Relaxed structures: Pt2Rh

Films of Pt2Rh with (0001) faces were cut to different thicknesses. Each has the bulk's composition, and bare surfaces. Indices refer to the conventional cell of the ordered crystal (P-3m1). On the cubic axes of the simpler crystal in which Rh and Pt aren't told apart, (0001) is of the type {111}. The in-plane lattice was held at the bulk's, and all atoms relaxed.

The (0001) surface of Pt2Rh (P-3m1), 6.8 Å film, relaxed in PBE (VASP):
3
Lattice="2.7775 0 0 -1.3888 2.4054 0 0 0 17.4515" pbc="T T F"
Pt 0 1.604 6.502
Rh 0 0 8.726
Pt 1.389 0.802 10.949

The (0001) surface of Pt2Rh (P-3m1), 13.6 Å film, relaxed in PBE (VASP):
6
Lattice="2.7775 0 0 -1.3888 2.4054 0 0 0 24.2365" pbc="T T F"
Pt 0 1.604 6.498
Rh 0 0 8.745
Pt 1.389 0.802 10.954
Pt 0 1.604 13.282
Rh 0 0 15.492
Pt 1.389 0.802 17.738

The (0001) surface of Pt2Rh (P-3m1), 20.4 Å film, relaxed in PBE (VASP):
9
Lattice="2.7775 0 0 -1.3888 2.4054 0 0 0 31.0215" pbc="T T F"
Pt 0 1.604 6.498
Rh 0 0 8.743
Pt 1.389 0.802 10.952
Pt 0 1.604 13.283
Rh 0 0 15.511
Pt 1.389 0.802 17.739
Pt 0 1.604 20.069
Rh 0 0 22.278
Pt 1.389 0.802 24.523
